Relaxed structures: Ga2AlAs3

In Ga2AlAs3, one As atom in 24 (site 3 of 3) was replaced by C, Sn or Te. All runs used one cell of 48 atoms, in which the atoms and the lattice relaxed.

C substituting for As (site 3 of 3) in Ga2AlAs3 (Cc), 1 in 24, relaxed in r2SCAN:
48
Lattice="3.9462 6.8845 -6.5448 3.9469 -6.8834 -6.5432 -11.8382 0.0006 0.001" pbc="T T T"
As 2.965 0.581 -10.665
As -4.946 0.563 -10.629
As -0.978 0.653 -10.578
Al -2.941 -0.572 -9.793
Ga 0.986 -0.601 -9.841
Ga 4.914 -0.634 -9.837
Ga -4.936 2.862 -9.797
Al 2.953 2.865 -9.803
Ga -0.983 2.861 -9.395
As -4.901 -4.019 -7.395
As -0.989 -4.001 -7.383
As -6.908 -0.632 -7.378
As 0.927 -0.5 -7.388
As -4.871 2.885 -7.358
C -0.97 2.878 -7.357
As 2.901 2.882 -7.361
As 2.94 -4.023 -7.311
As -2.9 -0.506 -7.347
Ga -0.981 0.966 -6.676
Ga -2.637 3.831 -6.668
Al 0.671 3.829 -6.689
Ga -0.978 -6.307 -6.574
Al -4.939 0.584 -6.567
Ga 2.961 0.578 -6.578
Ga -6.904 4.038 -6.562
Al -4.891 -6.304 -6.495
Ga 2.91 -6.348 -6.527
Ga -6.874 -2.913 -6.474
Ga -2.956 -2.819 -6.503
Al 0.962 -2.798 -6.533
As -0.989 0.629 -4.178
As -2.919 3.995 -4.17
As 0.942 3.984 -4.193
As 0.981 -2.845 -4.088
As -8.867 0.571 -4.121
As -4.944 0.572 -4.114
As -6.904 4.03 -4.111
As -6.847 -2.909 -4.015
As -3.016 -2.888 -4.04
Ga -2.938 -0.568 -3.297
Ga 0.965 -0.543 -3.288
Ga -8.901 2.871 -3.314
Ga -4.913 2.869 -3.301
Al -6.905 -0.596 -3.239
Al -0.985 2.861 -3.211
As -6.883 -0.662 -0.795
As -2.992 -0.667 -0.846
As -10.848 -0.541 -0.829

C substituting for As (site 3 of 3) in Ga2AlAs3 (Cc), 1 in 24, relaxed in PBEsol:
48
Lattice="3.9395 6.8744 -6.5312 3.9396 -6.8734 -6.5301 -11.8202 0 -0.0009" pbc="T T T"
As -4.943 0.562 -10.602
As 2.959 0.578 -10.647
As -0.975 0.662 -10.554
Al -2.935 -0.572 -9.772
Ga 0.982 -0.602 -9.827
Ga 4.902 -0.637 -9.817
Ga -4.93 2.858 -9.777
Al 2.946 2.862 -9.783
Ga -0.984 2.857 -9.37
As -4.891 -4.011 -7.391
As -0.991 -3.996 -7.369
As -6.902 -0.641 -7.364
As 0.918 -0.491 -7.377
As 2.935 -4.019 -7.286
As -2.887 -0.505 -7.326
As -4.86 2.888 -7.341
C -0.976 2.871 -7.344
As 2.896 2.881 -7.341
Ga -0.98 0.97 -6.665
Ga -2.63 3.82 -6.655
Al 0.663 3.819 -6.682
Ga -0.977 -6.3 -6.566
Al -4.935 0.581 -6.561
Ga 2.956 0.576 -6.569
Ga -6.893 4.037 -6.553
Al -4.883 -6.292 -6.483
Ga 2.9 -6.341 -6.507
Ga -6.861 -2.917 -6.458
Ga -2.953 -2.816 -6.488
Al 0.957 -2.788 -6.521
As -0.988 0.628 -4.178
As -2.915 3.988 -4.166
As 0.94 3.978 -4.193
As 0.981 -2.837 -4.077
As -8.855 0.569 -4.118
As -4.935 0.571 -4.107
As -6.892 4.023 -4.107
As -6.831 -2.911 -4.005
As -3.022 -2.887 -4.03
Ga -2.932 -0.567 -3.295
Ga 0.962 -0.538 -3.281
Ga -8.889 2.867 -3.317
Ga -4.905 2.864 -3.297
Al -6.896 -0.597 -3.232
Al -0.983 2.856 -3.198
As -6.872 -0.671 -0.787
As -2.985 -0.671 -0.847
As -10.834 -0.534 -0.828

Sn substituting for As (site 3 of 3) in Ga2AlAs3 (Cc), 1 in 24, relaxed in r2SCAN:
48
Lattice="3.9809 6.9754 -6.63 3.9843 -6.9834 -6.6363 -11.9509 0.0029 -0.002" pbc="T T T"
As -4.97 0.587 -10.793
As -0.998 0.556 -10.841
As 2.974 0.578 -10.778
Ga -1.013 2.885 -10.051
Al -2.976 -0.595 -9.959
Ga -4.965 2.908 -9.964
Al 2.968 2.899 -9.958
Ga 0.979 -0.579 -9.918
Ga 4.978 -0.557 -9.926
As -5.005 -4.082 -7.465
As -0.996 -4.087 -7.472
As 3.003 -4.084 -7.508
As -2.995 -0.637 -7.49
As -6.972 -0.536 -7.466
As -4.952 2.902 -7.481
Sn -0.995 2.871 -7.496
As 2.961 2.894 -7.474
As 1.01 -0.643 -7.45
Al -4.999 -6.399 -6.656
Ga -6.991 -2.865 -6.677
Ga -2.998 -2.924 -6.658
Ga -1.006 -6.389 -6.623
Ga 3.015 -6.371 -6.634
Al 1.018 -2.946 -6.636
Ga -0.996 0.483 -6.593
Al -4.945 0.582 -6.63
Ga 2.961 0.582 -6.611
Ga -6.969 4.054 -6.621
Ga -3.044 4.191 -6.561
Al 1.086 4.195 -6.529
As -6.982 -2.89 -4.221
As -2.988 -2.904 -4.202
As 0.996 -2.923 -4.158
As -4.967 0.582 -4.157
As -6.974 4.064 -4.153
As -0.999 0.542 -4.127
As -8.976 0.584 -4.143
As -3.013 4.097 -4.118
As 1.014 4.103 -4.093
Al -6.966 -0.591 -3.34
Ga -2.989 -0.61 -3.302
Ga 0.988 -0.613 -3.302
Ga -8.958 2.895 -3.288
Ga -4.989 2.888 -3.3
Al -1.001 2.885 -3.343
As -6.988 -0.537 -0.868
As -10.96 -0.617 -0.839
As -2.972 -0.535 -0.827

Sn substituting for As (site 3 of 3) in Ga2AlAs3 (Cc), 1 in 24, relaxed in PBEsol:
48
Lattice="3.9769 6.9632 -6.62 3.9796 -6.9695 -6.6249 -11.938 0.0024 -0.0021" pbc="T T T"
As -4.968 0.588 -10.777
As -0.992 0.558 -10.822
As 2.97 0.575 -10.762
Ga -1.012 2.881 -10.033
Al -2.972 -0.592 -9.947
Ga 0.979 -0.575 -9.898
Ga 4.973 -0.552 -9.907
Ga -4.958 2.903 -9.946
Al 2.964 2.895 -9.942
As -0.998 -4.079 -7.457
As 3.003 -4.078 -7.502
As -2.988 -0.636 -7.48
As -6.967 -0.529 -7.452
As -4.944 2.902 -7.471
Sn -0.995 2.871 -7.48
As 2.96 2.888 -7.461
As -5.002 -4.071 -7.449
As 1.009 -0.637 -7.437
Ga -6.987 -2.855 -6.67
Al -4.995 -6.39 -6.648
Ga -1.005 -6.377 -6.611
Ga 3.012 -6.358 -6.623
Ga -2.996 -2.919 -6.645
Al 1.018 -2.941 -6.626
Ga -0.996 0.482 -6.582
Al -4.936 0.585 -6.621
Ga 2.956 0.585 -6.596
Ga -6.962 4.036 -6.613
Ga -3.04 4.182 -6.551
Al 1.082 4.185 -6.519
As -6.974 -2.889 -4.219
As -2.988 -2.897 -4.195
As 0.997 -2.916 -4.15
As -4.957 0.583 -4.15
As -0.998 0.536 -4.123
As -8.969 0.584 -4.134
As -6.967 4.053 -4.149
As -3.016 4.093 -4.112
As 1.018 4.098 -4.082
Al -6.957 -0.592 -3.339
Ga -2.987 -0.61 -3.294
Ga 0.987 -0.612 -3.293
Ga -8.946 2.89 -3.279
Ga -4.985 2.883 -3.292
Al -1.001 2.88 -3.349
As -6.977 -0.537 -0.869
As -10.953 -0.623 -0.836
As -2.969 -0.53 -0.826

Te substituting for As (site 3 of 3) in Ga2AlAs3 (Cc), 1 in 24, relaxed in r2SCAN:
48
Lattice="4.0218 6.9537 -6.6352 4.024 -6.9536 -6.6337 -12.0562 0.0019 0.0076" pbc="T T T"
As -0.999 0.541 -10.814
As -5.014 0.582 -10.788
As 3.021 0.581 -10.772
Ga -0.998 2.901 -10.194
Al -3.014 -0.58 -9.958
Ga -5.02 2.894 -9.951
Al 3.033 2.897 -9.952
Ga 1.018 -0.568 -9.934
Ga 5.035 -0.562 -9.938
As -5.032 -4.053 -7.454
As -0.997 -4.06 -7.464
As 3.025 -4.053 -7.496
As -7.026 -0.554 -7.463
As -3.036 -0.597 -7.485
As 1.042 -0.609 -7.464
As -5.047 2.884 -7.472
Te -1.011 2.892 -7.484
As 3.035 2.892 -7.478
Ga -7.041 -2.873 -6.653
Al -5.031 -6.372 -6.649
Ga -0.999 -6.365 -6.605
Ga 3.038 -6.356 -6.637
Ga -3.01 -2.91 -6.649
Al 1.024 -2.924 -6.633
Al -5.015 0.577 -6.611
Ga 3.023 0.585 -6.609
Ga -7.031 4.055 -6.615
Al 1.161 4.149 -6.563
Ga -3.197 4.174 -6.552
Ga -0.997 0.359 -6.547
As -7.062 -2.874 -4.179
As -2.976 -2.879 -4.177
As 1.01 -2.906 -4.162
As -9.044 0.581 -4.135
As -5.017 0.581 -4.145
As -1 0.563 -4.11
As -7.032 4.055 -4.143
As -3.026 4.064 -4.116
As 1.021 4.065 -4.124
Al -7.026 -0.568 -3.323
Ga -3.023 -0.579 -3.295
Ga 1.018 -0.599 -3.303
Ga -9.029 2.895 -3.29
Ga -5.036 2.892 -3.296
Al -0.996 2.902 -3.331
As -7.035 -0.535 -0.85
As -11.053 -0.59 -0.829
As -3.009 -0.545 -0.825

Te substituting for As (site 3 of 3) in Ga2AlAs3 (Cc), 1 in 24, relaxed in PBEsol:
48
Lattice="4.0158 6.9438 -6.6178 4.0179 -6.9438 -6.6165 -12.0458 0.0018 0.0029" pbc="T T T"
As -0.999 0.54 -10.787
As -5.018 0.581 -10.764
As 3.016 0.576 -10.746
Ga -1.002 2.896 -10.167
Al -3.016 -0.581 -9.94
Ga 1.014 -0.566 -9.912
Ga 5.026 -0.56 -9.911
Ga -5.021 2.889 -9.932
Al 3.027 2.892 -9.93
As 3.023 -4.051 -7.478
As -3.035 -0.599 -7.469
As -5.046 2.882 -7.46
Te -1.015 2.888 -7.464
As 3.032 2.883 -7.459
As -1.002 -4.053 -7.443
As -5.03 -4.043 -7.437
As -7.026 -0.553 -7.444
As 1.042 -0.603 -7.448
Al -5.029 -6.364 -6.638
Ga -1.001 -6.355 -6.59
Ga 3.031 -6.349 -6.619
Ga -7.039 -2.87 -6.642
Ga -3.012 -2.905 -6.632
Al 1.021 -2.919 -6.621
Al -5.013 0.577 -6.599
Ga 3.017 0.584 -6.587
Ga -7.029 4.046 -6.603
Ga -0.998 0.359 -6.536
Al 1.158 4.145 -6.55
Ga -3.196 4.167 -6.538
As -7.059 -2.874 -4.173
As -2.976 -2.873 -4.164
As 1.011 -2.898 -4.152
As -9.041 0.582 -4.124
As -5.011 0.584 -4.135
As -1 0.558 -4.101
As -7.027 4.044 -4.136
As -3.028 4.058 -4.104
As 1.022 4.062 -4.109
Al -7.021 -0.568 -3.322
Ga -3.023 -0.576 -3.291
Ga 1.015 -0.599 -3.293
Ga -9.022 2.891 -3.285
Ga -5.034 2.889 -3.288
Al -0.996 2.896 -3.33
As -7.024 -0.534 -0.852
As -11.047 -0.592 -0.828
As -3.007 -0.537 -0.827
